Relaxed structures: CaMg2Ir

In CaMg2Ir, every Ir atom was replaced by Co, Ru or Pt. Each began in the structure of CaMg2Ir, and the atoms and the lattice relaxed within its symmetry.

CaMg2Ir (Cmcm), relaxed in vdW-DF2 (VASP):
{"group": "Cmcm", "cell": {"a": 4.326, "b": 10.482, "c": 8.135}, "sites": [["Ca", "4c", 0, 0.0564, 0.75], ["Ir", "4c", 0, 0.2323, 0.25], ["Mg", "8f", 0, 0.3404, 0.5601]]}

CaMg2Co (Cmcm), relaxed in PBEsol (VASP):
{"group": "Cmcm", "cell": {"a": 4.109, "b": 10.266, "c": 7.94}, "sites": [["Ca", "4c", 0, 0.0563, 0.75], ["Co", "4c", 0, 0.2351, 0.25], ["Mg", "8f", 0, 0.3409, 0.5608]]}

CaMg2Co (Cmcm), relaxed in vdW-DF2 (VASP):
{"group": "Cmcm", "cell": {"a": 4.202, "b": 10.451, "c": 8.04}, "sites": [["Ca", "4c", 0, 0.0557, 0.75], ["Co", "4c", 0, 0.2337, 0.25], ["Mg", "8f", 0, 0.341, 0.5603]]}

CaMg2Ru (Cmcm), relaxed in PBEsol (VASP):
{"group": "Cmcm", "cell": {"a": 4.233, "b": 10.141, "c": 8.048}, "sites": [["Ca", "4c", 0, 0.0565, 0.75], ["Mg", "8f", 0, 0.3399, 0.562], ["Ru", "4c", 0, 0.2353, 0.25]]}

CaMg2Ru (Cmcm), relaxed in vdW-DF2 (VASP):
{"group": "Cmcm", "cell": {"a": 4.342, "b": 10.404, "c": 8.169}, "sites": [["Ca", "4c", 0, 0.0567, 0.75], ["Mg", "8f", 0, 0.339, 0.5615], ["Ru", "4c", 0, 0.2327, 0.25]]}

CaMg2Pt (Cmcm), relaxed in PBEsol (VASP):
{"group": "Cmcm", "cell": {"a": 4.228, "b": 10.376, "c": 8.105}, "sites": [["Ca", "4c", 0, 0.0572, 0.75], ["Mg", "8f", 0, 0.3422, 0.5583], ["Pt", "4c", 0, 0.2326, 0.25]]}

CaMg2Pt (Cmcm), relaxed in vdW-DF2 (VASP):
{"group": "Cmcm", "cell": {"a": 4.317, "b": 10.679, "c": 8.221}, "sites": [["Ca", "4c", 0, 0.0572, 0.75], ["Mg", "8f", 0, 0.3451, 0.5564], ["Pt", "4c", 0, 0.2308, 0.25]]}

CaMg2Co (Cmcm), held on the lattice of CaMg2Ir, relaxed in r2SCAN (VASP):
{"group": "Cmcm", "cell": {"a": 4.244, "b": 10.382, "c": 8.003}, "sites": [["Ca", "4c", 0, 0.0537, 0.75], ["Co", "4c", 0, 0.2357, 0.25], ["Mg", "8f", 0, 0.3374, 0.562]]}

CaMg2Co (Cmcm), held on the lattice of CaMg2Ir, relaxed in PBEsol (VASP):
{"group": "Cmcm", "cell": {"a": 4.223, "b": 10.219, "c": 8.01}, "sites": [["Ca", "4c", 0, 0.0546, 0.75], ["Co", "4c", 0, 0.2355, 0.25], ["Mg", "8f", 0, 0.3394, 0.5614]]}

CaMg2Co (Cmcm), held on the lattice of CaMg2Ir, relaxed in vdW-DF2 (VASP):
{"group": "Cmcm", "cell": {"a": 4.326, "b": 10.481, "c": 8.136}, "sites": [["Ca", "4c", 0, 0.0541, 0.75], ["Co", "4c", 0, 0.2344, 0.25], ["Mg", "8f", 0, 0.3388, 0.5611]]}
